Relaxed structures: BeCd3S2Se2

In BeCd3S2Se2, every Be atom was replaced by Mg or Hg. Each began in the structure of BeCd3S2Se2, and the atoms and the lattice relaxed within its symmetry.

BeCd3S2Se2 (R3m), relaxed in optB86b-vdW (VASP):
{"group": "R3m", "cell": {"a": 4.06, "c": 40.604}, "sites": [["Be", "3a", 0, 0, 0.7458], ["Cd", "3a", 0, 0, 0.0049], ["Cd", "3a", 0, 0, 0.2525], ["Cd", "3a", 0, 0, 0.4928], ["S", "3a", 0, 0, 0.6949], ["S", "3a", 0, 0, 0.943], ["Se", "3a", 0, 0, 0.188], ["Se", "3a", 0, 0, 0.428]]}

BeCd3S2Se2 (R3m), relaxed in OFR2 (VASP):
{"group": "R3m", "cell": {"a": 4.036, "c": 40.305}, "sites": [["Be", "3a", 0, 0, 0.2541], ["Cd", "3a", 0, 0, 0.507], ["Cd", "3a", 0, 0, 0.7476], ["Cd", "3a", 0, 0, 0.9951], ["S", "3a", 0, 0, 0.0572], ["S", "3a", 0, 0, 0.3052], ["Se", "3a", 0, 0, 0.5718], ["Se", "3a", 0, 0, 0.8121]]}

MgCd3S2Se2 (R3m), relaxed in optB86b-vdW (VASP):
{"group": "R3m", "cell": {"a": 4.219, "c": 41.236}, "sites": [["Cd", "3a", 0, 0, 0.0014], ["Cd", "3a", 0, 0, 0.2534], ["Cd", "3a", 0, 0, 0.4981], ["Mg", "3a", 0, 0, 0.7471], ["S", "3a", 0, 0, 0.6878], ["S", "3a", 0, 0, 0.9396], ["Se", "3a", 0, 0, 0.189], ["Se", "3a", 0, 0, 0.4337]]}

HgCd3S2Se2 (R3m), relaxed in optB86b-vdW (VASP):
{"group": "R3m", "cell": {"a": 4.261, "c": 41.823}, "sites": [["Cd", "3a", 0, 0, 0.2536], ["Cd", "3a", 0, 0, 0.5004], ["Cd", "3a", 0, 0, 0.9998], ["Hg", "3a", 0, 0, 0.746], ["S", "3a", 0, 0, 0.6846], ["S", "3a", 0, 0, 0.9387], ["Se", "3a", 0, 0, 0.1899], ["Se", "3a", 0, 0, 0.437]]}

HgCd3S2Se2 (R3m), relaxed in OFR2 (VASP):
{"group": "R3m", "cell": {"a": 4.228, "c": 41.48}, "sites": [["Cd", "3a", 0, 0, 0.2535], ["Cd", "3a", 0, 0, 0.5004], ["Cd", "3a", 0, 0, 0.9998], ["Hg", "3a", 0, 0, 0.7462], ["S", "3a", 0, 0, 0.6847], ["S", "3a", 0, 0, 0.9386], ["Se", "3a", 0, 0, 0.1898], ["Se", "3a", 0, 0, 0.437]]}
